In5N2PSb2 (Imm2)

This crystal was modelled from In5N2PAs2 (Imm2; itself made from InAs by substitution) by replacing As by Sb.

r2SCAN: meta-GGA DFT, gave the structure
HSE06: hybrid DFT, relaxed for itself
PBEsol: plane-wave DFT, relaxed for itself
MACE-MPA-0: machine-learned potential, relaxed for itself

Computing times, on virtual CPUs of a shared AMD EPYC server
Method | k-points | One run
r2SCAN | 8×8×8 | 3.8 min on 1 CPU
PBEsol | 8×8×8 | 2.2 min on 1 CPU
r2SCAN+SOC | 8×8×8 | 3 min on 4 CPUs
HSE06 | 8×8×8 | 98 s on 16 CPUs
MACE-MPA-0 | n/a | under 1 s on 1 CPU
One run is the wall time to compute the 10-atom cell from scratch, at fixed geometry with those k-points, plus any analysis of its bands, orbitals and charges, which differs between methods.

The formation energy's elemental references include orthorhombic P. HSE06 tends to make a metal's bands too wide and its moments too large, so a GGA is often nearer to measurement. The density of states is a broadened average over interpolated bands, and can be 20% or more from the value at the Fermi level itself.

The crystal is orthorhombic (Imm2). Its primitive cell in extended XYZ format, in Å:
10
Lattice="-4.0478 0 0 0 0 -5.689 2.0239 -10.4115 -2.8445" pbc="T T T"
N 0 -4.388 -5.608
N -2.024 -6.023 -2.763
P 0 0 -0.028
Sb -2.024 -2.43 -2.818
Sb 0 -7.982 -5.662
In -2.024 0 -1.539
In 0 -2.388 -4.694
In -2.024 -4.623 -6.72
In 0 -5.788 -3.875
In -2.024 -8.023 -7.538

Property | Method and value
Formation energy (eV/atom) | r2SCAN gives 0.025, HSE06 gives 0.122, PBEsol gives 0.131, MACE-MPA-0 gives 0.101
Volume per atom (Å³) | r2SCAN gives 23.98, HSE06 gives 23.82, PBEsol gives 23.30, MACE-MPA-0 gives 24.43
Bulk modulus (GPa) | PBEsol gives 57, MACE-MPA-0 gives 57
Density of states within 0.4 eV of E_F (states/eV per atom) | r2SCAN gives 0.12, HSE06 gives 0.07, PBEsol gives 0.24

It has no band gap in r2SCAN. It has none in HSE06 either.

At 0 K, r2SCAN finds no imaginary vibration at the zone centre. In r2SCAN it is unstable against its elements.